Crystal record: Pd3NaAg2O6 (P2/m)

This crystal was built from PdAgO2 (Pmmm) by replacing 33.3% of the Ag by Au in an ordered pattern, then replacing Au by Na.

How was it computed?
The geometry is from r2SCAN (our DFT code, 500 eV cutoff) under symmetry constraints. Values from PBEsol (our DFT code) and the machine-learned potential SevenNet-0 follow a separate relaxation.

Computing times, on virtual CPUs of a shared AMD EPYC server
Method | k-points | One run
r2SCAN (our DFT code) | 7×6×4 | 75 s on 1 CPU
PBEsol (our DFT code) | 7×6×4 | 46 s on 1 CPU
r2SCAN (our DFT code, second run) | 7×6×4 | 59 s on 1 CPU
SevenNet-0 | n/a | under 1 s on 1 CPU
PBEsol+DMFT (w2dynamics) | 8×6×6 | not given
One run is the wall time to compute the 12-atom cell from scratch, at fixed geometry with those k-points, plus any analysis of its bands, orbitals and charges, which differs between methods. DMFT's k-points and times are for primitive cells, which can have fewer atoms, and one run covers its bands and all the iterations of its loop.

The density of states is a broadened average over interpolated bands, and can be 20% or more from the value at the Fermi level itself.

Where are the atoms?
data_Pd3NaAg2O6
_symmetry_space_group_name_H-M 'P2/m'
_symmetry_Int_Tables_number 10
_cell_length_a 4.378
_cell_length_b 5.487
_cell_length_c 6.925
_cell_angle_alpha 90
_cell_angle_beta 104.03
_cell_angle_gamma 90
loop_
_atom_site_label
_atom_site_fract_x
_atom_site_fract_y
_atom_site_fract_z
O1 0.3511 0.2617 0.1764
O2 0 0.2536 0.5
Pd1 0.5 0.5 0
Pd2 0.184 0.5 0.3415
Na1 0 0 0
Ag1 0.6629 0 0.3343

What does the calculation predict?
Property | r2SCAN | PBEsol | SevenNet-0
Formation energy (eV/atom) | −0.589 | −0.517 | −0.512
Volume per atom (Å³) | 13.45 | 13.30 | 14.08
Bulk modulus (GPa) | n/a | 113 | 91
Density of states within 0.4 eV of E_F (states/eV per atom) | 0.39 | 0.43 | n/a
Shear modulus (GPa) | n/a | 16 | 20
Debye temperature from elasticity (K) | n/a | 220 | 248
Highest phonon at Γ (cm⁻¹) | 594 | 594 | 498

It has no band gap in r2SCAN, and the states at the Fermi level are mainly Pd d and O p. Local-orbital LDA in the program SIESTA disagrees on the formation energy, giving −0.809 eV/atom. Dynamical mean-field theory (PBEsol+DMFT in w2dynamics; U = 5.2 eV and J = 0.7 eV on Pd d; a static U of 8 eV on O p) describes the paramagnet at 600 K. Such results depend on U and J, and some true Mott insulators stay metals. The paramagnet is a Fermi liquid. It has a mass enhancement of 1.0 and no large unscreened d moment.

What is known of its stability?
At 0 K, r2SCAN finds no imaginary vibration at the zone centre.